Crystal record: Y2PtCd (Fm-3m)

Y2PtCd was built from Y2PtAg (Fm-3m) by replacing Ag by Cd.

Method
The geometry is from r2SCAN (VASP, 500 eV cutoff) under symmetry constraints. Single-point runs followed with the hybrid HSE06 (VASP). Values from PBEsol (VASP) and the machine-learned potential PET-OMAD-S follow a separate relaxation.

Computing times, on virtual CPUs of a shared Intel Xeon server
Method | k-points | One run
r2SCAN (VASP) | 9×9×9 | 3.6 min on 1 CPU
PBEsol (VASP) | 9×9×9 | 35 s on 1 CPU
mBEEF (VASP) | 9×9×9 | 6.4 min on 2 CPUs
HSE06 (VASP) | 8×8×8 | 10 min on 16 CPUs
PET-OMAD-S | n/a | under 1 s on 1 CPU
One run is the wall time to compute the 4-atom cell from scratch, at fixed geometry with those k-points, plus any analysis of its bands, orbitals and charges, which differs between methods. HSE06 (VASP) takes its exact exchange from every second k-point along each axis.

A machine-learned potential finds that this structure, once disturbed, distorts and gains at least 14 meV per atom. HSE06 tends to make a metal's bands too wide and its moments too large, so a GGA is often nearer to measurement. The density of states is a broadened average over interpolated bands, and can be 20% or more from the value at the Fermi level itself.

Properties
Formation energy (eV/atom): r2SCAN gives −0.819, PBEsol gives −0.733, PET-OMAD-S gives −0.758
Volume per atom (Å³): r2SCAN gives 23.15, PBEsol gives 22.41, PET-OMAD-S gives 22.21
Bulk modulus (GPa): PBEsol gives 92, PET-OMAD-S gives 90
Density of states at E_F (states/eV per atom): r2SCAN gives 0.52, HSE06 gives 0.43, PBEsol gives 0.55
Shear modulus (GPa): PBEsol gives 30, PET-OMAD-S gives 34
Debye temperature from elasticity (K): PBEsol gives 216, PET-OMAD-S gives 230

It has no band gap in r2SCAN. It has none in HSE06 either.

Stability
At 0 K, PBEsol finds no imaginary vibration at the zone centre.

Structure
data_Y2PtCd
_symmetry_space_group_name_H-M 'Fm-3m'
_symmetry_Int_Tables_number 225
_cell_length_a 7.181
_cell_length_b 7.181
_cell_length_c 7.181
_cell_angle_alpha 90
_cell_angle_beta 90
_cell_angle_gamma 90
loop_
_atom_site_label
_atom_site_fract_x
_atom_site_fract_y
_atom_site_fract_z
Y1 0.25 0.25 0.25
Cd1 0 0 0.5
Pt1 0 0 0